Relaxed structures: MoP

In MoP, a fraction x of the P atoms was replaced by C. Every composition used one cell of 6 atoms with 3 of these sites, and the atoms and the lattice relaxed.

MoP (P-6m2), relaxed in OFR2 (VASP):
{"group": "P-6m2", "cell": {"a": 3.227, "c": 3.179}, "sites": [["Mo", "1a", 0, 0, 0], ["P", "1d", "1/3", "2/3", 0.5]]}

Mo3CP2 (R32), relaxed in r2SCAN (VASP):
{"group": "R32", "cell": {"a": 5.449, "c": 9.177}, "sites": [["C", "3b", 0, 0, 0.5], ["Mo", "9d", 0, 0.6448, 0], ["P", "6c", 0, 0, 0.1575]]}

Mo3CP2 (R32), relaxed in LDA (ABINIT):
{"group": "R32", "cell": {"a": 5.376, "c": 9.093}, "sites": [["C", "3a", 0, 0, 0], ["Mo", "9e", 0, 0.6426, 0.5], ["P", "6c", 0, 0, 0.3437]]}

Mo3CP2 (R32), relaxed in OFR2 (VASP):
{"group": "R32", "cell": {"a": 5.432, "c": 9.172}, "sites": [["C", "3a", 0, 0, 0], ["Mo", "9e", 0, 0.644, 0.5], ["P", "6c", 0, 0, 0.3426]]}

Mo3CP2 (R32), relaxed in SCAN (VASP):
{"group": "R32", "cell": {"a": 5.427, "c": 9.169}, "sites": [["C", "3b", 0, 0, 0.5], ["Mo", "9d", 0, 0.6441, 0], ["P", "6c", 0, 0, 0.157]]}

Mo3C2P (R32), relaxed in r2SCAN (VASP):
{"group": "R32", "cell": {"a": 5.275, "c": 8.826}, "sites": [["C", "6c", 0, 0, 0.332], ["Mo", "9e", 0, 0.6848, 0.5], ["P", "3a", 0, 0, 0]]}

Mo3C2P (R32), relaxed in PBEsol (VASP):
{"group": "R32", "cell": {"a": 5.233, "c": 8.791}, "sites": [["C", "6c", 0, 0, 0.331], ["Mo", "9e", 0, 0.6849, 0.5], ["P", "3a", 0, 0, 0]]}

Mo3C2P (R32), relaxed in OFR2 (VASP):
{"group": "R32", "cell": {"a": 5.259, "c": 8.821}, "sites": [["C", "6c", 0, 0, 0.3316], ["Mo", "9e", 0, 0.6848, 0.5], ["P", "3a", 0, 0, 0]]}

Mo3C2P (R32), relaxed in LDA (SIESTA):
{"group": "R32", "cell": {"a": 5.211, "c": 8.755}, "sites": [["C", "6c", 0, 0, 0.3304], ["Mo", "9e", 0, 0.6852, 0.5], ["P", "3a", 0, 0, 0]]}
